Relaxed structures: Ta2GaC

In Ta2GaC, one Ta atom in 16 was replaced by Ag or Pb. All runs used one cell of 32 atoms, in which the atoms and the lattice relaxed.

Ag substituting for Ta in Ta2GaC (P63/mmc), 1 in 16, relaxed in r2SCAN:
{"group": "P3m1", "cell": {"a": 6.214, "c": 13.662}, "sites": [["Ag", "1a", 0, 0, 0.6282], ["C", "1b", "1/3", "2/3", 0.0001], ["C", "1b", "1/3", "2/3", 0.4982], ["C", "3d", 0.334, 0.167, 0.0003], ["C", "3d", 0.3379, 0.169, 0.497], ["Ga", "1a", 0, 0, 0.2486], ["Ga", "1c", "2/3", "1/3", 0.7482], ["Ga", "3d", 0.0079, 0.5039, 0.2485], ["Ga", "3d", 0.1776, 0.3551, 0.7519], ["Ta", "1a", 0, 0, 0.9101], ["Ta", "1c", "2/3", "1/3", 0.0924], ["Ta", "1c", "2/3", "1/3", 0.3996], ["Ta", "3d", 0.165, 0.3301, 0.4089], ["Ta", "3d", 0.1664, 0.3327, 0.0901], ["Ta", "3d", 0.5009, 0.0019, 0.9106], ["Ta", "3d", 0.5034, 0.0067, 0.5843]]}

Ag substituting for Ta in Ta2GaC (P63/mmc), 1 in 16, relaxed in PBEsol:
{"group": "P3m1", "cell": {"a": 6.181, "c": 13.605}, "sites": [["Ag", "1a", 0, 0, 0.624], ["C", "1b", "1/3", "2/3", 0.0001], ["C", "1b", "1/3", "2/3", 0.4982], ["C", "3d", 0.3341, 0.1671, 0.0003], ["C", "3d", 0.3367, 0.1683, 0.4975], ["Ga", "1a", 0, 0, 0.2486], ["Ga", "1c", "2/3", "1/3", 0.7484], ["Ga", "3d", 0.0063, 0.5032, 0.2485], ["Ga", "3d", 0.1757, 0.3515, 0.7518], ["Ta", "1a", 0, 0, 0.9107], ["Ta", "1c", "2/3", "1/3", 0.0917], ["Ta", "1c", "2/3", "1/3", 0.4009], ["Ta", "3d", 0.1652, 0.3305, 0.409], ["Ta", "3d", 0.1664, 0.3328, 0.09], ["Ta", "3d", 0.5007, 0.0015, 0.9105], ["Ta", "3d", 0.503, 0.0059, 0.5849]]}

Ag substituting for Ta in Ta2GaC (P63/mmc), 1 in 16, relaxed in r2SCAN+rVV10:
{"group": "P3m1", "cell": {"a": 6.197, "c": 13.629}, "sites": [["Ag", "1a", 0, 0, 0.627], ["C", "1b", "1/3", "2/3", 0], ["C", "1b", "1/3", "2/3", 0.4983], ["C", "3d", 0.334, 0.167, 0.0003], ["C", "3d", 0.3375, 0.1688, 0.4973], ["Ga", "1a", 0, 0, 0.2486], ["Ga", "1c", "2/3", "1/3", 0.7481], ["Ga", "3d", 0.0077, 0.5038, 0.2486], ["Ga", "3d", 0.177, 0.354, 0.7517], ["Ta", "1a", 0, 0, 0.9098], ["Ta", "1c", "2/3", "1/3", 0.0926], ["Ta", "1c", "2/3", "1/3", 0.3997], ["Ta", "3d", 0.1651, 0.3302, 0.4088], ["Ta", "3d", 0.1664, 0.3328, 0.0903], ["Ta", "3d", 0.5009, 0.0018, 0.9102], ["Ta", "3d", 0.5032, 0.0065, 0.5848]]}

Ag substituting for Ta in Ta2GaC (P63/mmc), 1 in 16, relaxed in HSE06:
{"group": "P3m1", "cell": {"a": 6.201, "c": 13.703}, "sites": [["Ag", "1a", 0, 0, 0.6251], ["C", "1b", "1/3", "2/3", 0.0001], ["C", "1b", "1/3", "2/3", 0.4982], ["C", "3d", 0.3342, 0.1671, 0.0004], ["C", "3d", 0.3383, 0.1692, 0.4971], ["Ga", "1a", 0, 0, 0.2485], ["Ga", "1c", "2/3", "1/3", 0.7483], ["Ga", "3d", 0.0069, 0.5035, 0.2484], ["Ga", "3d", 0.1755, 0.3509, 0.7522], ["Ta", "1a", 0, 0, 0.9111], ["Ta", "1c", "2/3", "1/3", 0.0915], ["Ta", "1c", "2/3", "1/3", 0.4004], ["Ta", "3d", 0.1652, 0.3304, 0.4095], ["Ta", "3d", 0.1664, 0.3328, 0.0895], ["Ta", "3d", 0.5008, 0.0016, 0.9113], ["Ta", "3d", 0.5032, 0.0064, 0.5838]]}

Ag substituting for Ta in Ta2GaC (P63/mmc), 1 in 16, relaxed in HSEsol:
{"group": "P3m1", "cell": {"a": 6.164, "c": 13.595}, "sites": [["Ag", "1a", 0, 0, 0.6242], ["C", "1b", "1/3", "2/3", 0.0001], ["C", "1b", "1/3", "2/3", 0.4982], ["C", "3d", 0.3342, 0.1671, 0.0003], ["C", "3d", 0.3378, 0.1689, 0.4975], ["Ga", "1a", 0, 0, 0.2486], ["Ga", "1c", "2/3", "1/3", 0.7483], ["Ga", "3d", 0.0068, 0.5034, 0.2485], ["Ga", "3d", 0.1749, 0.3498, 0.752], ["Ta", "1a", 0, 0, 0.9108], ["Ta", "1c", "2/3", "1/3", 0.0917], ["Ta", "1c", "2/3", "1/3", 0.4005], ["Ta", "3d", 0.1653, 0.3305, 0.4092], ["Ta", "3d", 0.1664, 0.3328, 0.0898], ["Ta", "3d", 0.5008, 0.0015, 0.9108], ["Ta", "3d", 0.503, 0.006, 0.5844]]}

Pb substituting for Ta in Ta2GaC (P63/mmc), 1 in 16, relaxed in r2SCAN:
{"group": "P3m1", "cell": {"a": 6.251, "c": 13.772}, "sites": [["C", "1b", "1/3", "2/3", 0.0018], ["C", "1b", "1/3", "2/3", 0.4965], ["C", "3d", 0.3309, 0.1655, 0.0022], ["C", "3d", 0.3389, 0.1695, 0.4906], ["Ga", "1a", 0, 0, 0.2479], ["Ga", "1c", "2/3", "1/3", 0.7472], ["Ga", "3d", 0.0096, 0.5048, 0.2469], ["Ga", "3d", 0.1918, 0.3836, 0.7602], ["Pb", "1a", 0, 0, 0.6389], ["Ta", "1a", 0, 0, 0.9076], ["Ta", "1c", "2/3", "1/3", 0.0938], ["Ta", "1c", "2/3", "1/3", 0.3945], ["Ta", "3d", 0.1658, 0.3316, 0.406], ["Ta", "3d", 0.1658, 0.3316, 0.09], ["Ta", "3d", 0.5025, 0.005, 0.9156], ["Ta", "3d", 0.5056, 0.0112, 0.579]]}

Pb substituting for Ta in Ta2GaC (P63/mmc), 1 in 16, relaxed in PBEsol:
{"group": "P3m1", "cell": {"a": 6.219, "c": 13.708}, "sites": [["C", "1b", "1/3", "2/3", 0.0018], ["C", "1b", "1/3", "2/3", 0.496], ["C", "3d", 0.331, 0.1655, 0.0021], ["C", "3d", 0.3376, 0.1688, 0.4914], ["Ga", "1a", 0, 0, 0.2479], ["Ga", "1c", "2/3", "1/3", 0.7473], ["Ga", "3d", 0.0074, 0.5037, 0.247], ["Ga", "3d", 0.1904, 0.3809, 0.7598], ["Pb", "1a", 0, 0, 0.635], ["Ta", "1a", 0, 0, 0.9085], ["Ta", "1c", "2/3", "1/3", 0.0928], ["Ta", "1c", "2/3", "1/3", 0.3964], ["Ta", "3d", 0.1659, 0.3318, 0.4061], ["Ta", "3d", 0.166, 0.332, 0.09], ["Ta", "3d", 0.5022, 0.0045, 0.9154], ["Ta", "3d", 0.5046, 0.0093, 0.5796]]}

Pb substituting for Ta in Ta2GaC (P63/mmc), 1 in 16, relaxed in r2SCAN+rVV10:
{"group": "P3m1", "cell": {"a": 6.232, "c": 13.735}, "sites": [["C", "1b", "1/3", "2/3", 0.0017], ["C", "1b", "1/3", "2/3", 0.4966], ["C", "3d", 0.3309, 0.1655, 0.002], ["C", "3d", 0.3384, 0.1692, 0.491], ["Ga", "1a", 0, 0, 0.248], ["Ga", "1c", "2/3", "1/3", 0.7472], ["Ga", "3d", 0.0094, 0.5047, 0.247], ["Ga", "3d", 0.1916, 0.3833, 0.7598], ["Pb", "1a", 0, 0, 0.6383], ["Ta", "1a", 0, 0, 0.9072], ["Ta", "1c", "2/3", "1/3", 0.0938], ["Ta", "1c", "2/3", "1/3", 0.3948], ["Ta", "3d", 0.1658, 0.3317, 0.0902], ["Ta", "3d", 0.1658, 0.3317, 0.4059], ["Ta", "3d", 0.5025, 0.005, 0.9151], ["Ta", "3d", 0.5054, 0.0108, 0.5798]]}

Pb substituting for Ta in Ta2GaC (P63/mmc), 1 in 16, relaxed in HSE06:
{"group": "P3m1", "cell": {"a": 6.235, "c": 13.814}, "sites": [["C", "1b", "1/3", "2/3", 0.0019], ["C", "1b", "1/3", "2/3", 0.4962], ["C", "3d", 0.3311, 0.1656, 0.0022], ["C", "3d", 0.3388, 0.1694, 0.491], ["Ga", "1a", 0, 0, 0.2478], ["Ga", "1c", "2/3", "1/3", 0.7473], ["Ga", "3d", 0.0085, 0.5042, 0.2468], ["Ga", "3d", 0.1899, 0.3797, 0.7607], ["Pb", "1a", 0, 0, 0.6358], ["Ta", "1a", 0, 0, 0.9088], ["Ta", "1c", "2/3", "1/3", 0.0928], ["Ta", "1c", "2/3", "1/3", 0.3952], ["Ta", "3d", 0.1658, 0.3316, 0.0894], ["Ta", "3d", 0.1659, 0.3317, 0.4066], ["Ta", "3d", 0.5023, 0.0047, 0.9163], ["Ta", "3d", 0.5054, 0.0108, 0.5785]]}

Pb substituting for Ta in Ta2GaC (P63/mmc), 1 in 16, relaxed in HSEsol:
{"group": "P3m1", "cell": {"a": 6.196, "c": 13.698}, "sites": [["C", "1b", "1/3", "2/3", 0.0016], ["C", "1b", "1/3", "2/3", 0.4962], ["C", "3d", 0.331, 0.1655, 0.002], ["C", "3d", 0.3373, 0.1687, 0.4914], ["Ga", "1a", 0, 0, 0.2478], ["Ga", "1c", "2/3", "1/3", 0.7472], ["Ga", "3d", 0.0078, 0.5039, 0.2469], ["Ga", "3d", 0.1903, 0.3805, 0.7602], ["Pb", "1a", 0, 0, 0.6364], ["Ta", "1a", 0, 0, 0.9082], ["Ta", "1c", "2/3", "1/3", 0.0928], ["Ta", "1c", "2/3", "1/3", 0.3959], ["Ta", "3d", 0.1659, 0.3317, 0.0896], ["Ta", "3d", 0.1659, 0.3318, 0.4063], ["Ta", "3d", 0.5023, 0.0047, 0.9156], ["Ta", "3d", 0.505, 0.0099, 0.5793]]}
